Relaxed structures: Na6Cl5Br

One point defect at a time was put into Na6Cl5Br: Na vacancy (next to 1 Br and 5 Cl); Cl vacancy (site 1 of 3); Br-on-Cl antisite (site 1 of 3). The perfect cell has 36 atoms. Its lattice was held, and the atoms relaxed.

Na6Cl5Br (C2/m), relaxed in PBEsol:
{"group": "C2/m", "cell": {"a": 13.267, "b": 4.001, "c": 11.322, "beta": 115.22}, "sites": [["Br", "2a", 0, 0, 0], ["Cl", "2c", 0, 0, 0.5], ["Cl", "4i", 0.1638, 0.5, 0.8301], ["Cl", "4i", 0.1688, 0.5, 0.3361], ["Na", "4i", 0.0029, 0, 0.2569], ["Na", "4i", 0.1669, 0.5, 0.5829], ["Na", "4i", 0.1756, 0.5, 0.0886]]}

A neutral Na vacancy (next to 1 Br and 5 Cl) in Na6Cl5Br (C2/m), 36-atom cell, spin-polarized, relaxed in PBEsol:
35
Lattice="6.6334 6.0008 0 -6.6334 6.0008 0 -4.8242 0 10.2433" pbc="T T T"
Br 6.54 6.001 0.08
Na -4.733 4.03 0.967
Na 2.034 6.001 0.969
Na -4.733 7.972 0.967
Cl -2.989 2.082 1.664
Cl -2.948 6.001 1.724
Cl -2.989 9.919 1.664
Na -1.176 3.949 2.657
Na -1.176 8.052 2.657
Cl 0.639 6.001 3.42
Cl -5.89 3.892 3.472
Cl -5.89 8.11 3.472
Na -4.266 6.001 4.239
Na -4.126 1.941 4.251
Na -4.126 10.06 4.251
Cl -2.397 4.012 5.127
Cl -2.397 7.989 5.127
Cl -9.081 6.001 5.222
Na -0.615 1.958 5.892
Na -0.593 6.001 5.95
Na -0.615 10.043 5.892
Cl 1.154 3.993 6.841
Cl -5.455 6.001 6.817
Cl 1.154 8.009 6.841
Na -3.635 3.998 7.569
Na 2.962 6.001 7.611
Na -3.635 8.003 7.569
Cl -1.898 1.983 8.521
Cl -1.869 6.001 8.497
Cl -1.898 10.019 8.521
Na -0.173 3.977 9.324
Na -6.79 6.001 9.306
Na -0.173 8.025 9.324
Br -4.816 4.026 10.232
Br -4.816 7.975 10.232

A neutral Cl vacancy (site 1 of 3) in Na6Cl5Br (C2/m), 36-atom cell, spin-polarized, relaxed in PBEsol:
35
Lattice="6.6334 6.0008 0 -6.6334 6.0008 0 -4.8242 0 10.2433" pbc="T T T"
Br 0.001 4.006 0.007
Br 6.632 6.001 -0.001
Br 0.001 7.995 0.007
Na -4.733 4 0.908
Na 1.919 6.001 0.886
Na -4.733 8.002 0.908
Cl -2.99 1.999 1.736
Cl -2.992 6.001 1.74
Cl -2.99 10.002 1.736
Na -1.206 3.995 2.633
Na -7.835 6.001 2.632
Na -1.206 8.006 2.633
Cl -6.016 4.002 3.443
Cl -6.016 8 3.443
Na 2.406 4.002 4.271
Na -4.225 6.001 4.275
Na 2.406 8 4.271
Cl -2.416 3.999 5.123
Cl -9.043 6.001 5.123
Cl -2.416 8.003 5.123
Na -7.23 4 5.972
Na -0.599 6.001 5.969
Na -7.23 8.002 5.972
Cl 1.19 4 6.801
Cl -5.442 6.001 6.804
Cl 1.19 8.001 6.801
Na -3.624 4.001 7.614
Na 3.01 6.001 7.612
Na -3.624 8.001 7.614
Cl -1.833 2 8.505
Cl -1.83 6.001 8.499
Cl -1.833 10.001 8.505
Na -0.091 3.999 9.333
Na -6.729 6.001 9.336
Na -0.091 8.003 9.333

A neutral Br-on-Cl antisite (site 1 of 3) in Na6Cl5Br (C2/m), 36-atom cell, relaxed in PBEsol:
36
Lattice="6.6334 6.0008 0 -6.6334 6.0008 0 -4.8242 0 10.2433" pbc="T T T"
Na 1.927 6.001 0.838
Na -4.743 4.001 0.905
Na -4.743 8.001 0.905
Cl -2.996 1.997 1.727
Cl -3.008 6.001 1.734
Cl -2.996 10.004 1.727
Na -1.246 3.95 2.607
Na -7.837 6.001 2.632
Na -1.246 8.051 2.607
Cl -6.015 4.011 3.443
Br 0.619 6.001 3.434
Cl -6.015 7.99 3.443
Na -4.183 2.05 4.298
Na -4.225 6.001 4.271
Na -4.183 9.952 4.298
Cl -2.407 4.005 5.134
Cl -9.03 6.001 5.129
Cl -2.407 7.996 5.134
Na -7.22 4.002 5.974
Na -0.613 6.001 6.032
Na -7.22 7.999 5.974
Cl 1.195 3.995 6.813
Cl -5.434 6.001 6.804
Cl 1.195 8.006 6.813
Na -3.627 3.996 7.616
Na 3.012 6.001 7.611
Na -3.627 8.006 7.616
Cl -1.833 2.001 8.503
Cl -1.832 6.001 8.505
Cl -1.833 10.001 8.503
Na -0.089 3.993 9.333
Na -6.731 6.001 9.338
Na -0.089 8.009 9.333
Br -4.828 3.999 10.234
Br 1.8 6.001 10.24
Br -4.828 8.002 10.234
